Relaxed structures: Ti3AlC

In Ti3AlC, every Ti atom was replaced by Sc, Mn or Hf. Each began in the structure of Ti3AlC, and the atoms and the lattice relaxed within its symmetry.

Ti3AlC (Pm-3m), relaxed in rSCAN (VASP):
{"group": "Pm-3m", "cell": {"a": 4.164}, "sites": [["Al", "1a", 0, 0, 0], ["C", "1b", 0.5, 0.5, 0.5], ["Ti", "3c", 0, 0.5, 0.5]]}

Ti3AlC (Pm-3m), relaxed in LDA (SIESTA):
{"group": "Pm-3m", "cell": {"a": 4.115}, "sites": [["Al", "1a", 0, 0, 0], ["C", "1b", 0.5, 0.5, 0.5], ["Ti", "3c", 0, 0.5, 0.5]]}

Sc3AlC (Pm-3m), relaxed in rSCAN (VASP):
{"group": "Pm-3m", "cell": {"a": 4.503}, "sites": [["Al", "1a", 0, 0, 0], ["C", "1b", 0.5, 0.5, 0.5], ["Sc", "3c", 0, 0.5, 0.5]]}

Hf3AlC (Pm-3m), unstable to distortion according to a learned potential, relaxed in rSCAN (VASP):
{"group": "Pm-3m", "cell": {"a": 4.436}, "sites": [["Al", "1a", 0, 0, 0], ["C", "1b", 0.5, 0.5, 0.5], ["Hf", "3c", 0, 0.5, 0.5]]}

Hf3AlC (Pm-3m), unstable to distortion according to a learned potential, relaxed in LDA (SIESTA):
{"group": "Pm-3m", "cell": {"a": 4.384}, "sites": [["Al", "1a", 0, 0, 0], ["C", "1b", 0.5, 0.5, 0.5], ["Hf", "3c", 0, 0.5, 0.5]]}

Hf3AlC (Pm-3m), held on the lattice of Ti3AlC, relaxed in PBEsol (GPAW):
{"group": "Pm-3m", "cell": {"a": 4.143}, "sites": [["Al", "1a", 0, 0, 0], ["C", "1b", 0.5, 0.5, 0.5], ["Hf", "3c", 0, 0.5, 0.5]]}

Hf3AlC (Pm-3m), held on the lattice of Ti3AlC, relaxed in rSCAN (VASP):
{"group": "Pm-3m", "cell": {"a": 4.164}, "sites": [["Al", "1a", 0, 0, 0], ["C", "1b", 0.5, 0.5, 0.5], ["Hf", "3c", 0, 0.5, 0.5]]}

Hf3AlC (Pm-3m), held on the lattice of Ti3AlC, relaxed in LDA (SIESTA):
{"group": "Pm-3m", "cell": {"a": 4.114}, "sites": [["Al", "1a", 0, 0, 0], ["C", "1b", 0.5, 0.5, 0.5], ["Hf", "3c", 0, 0.5, 0.5]]}
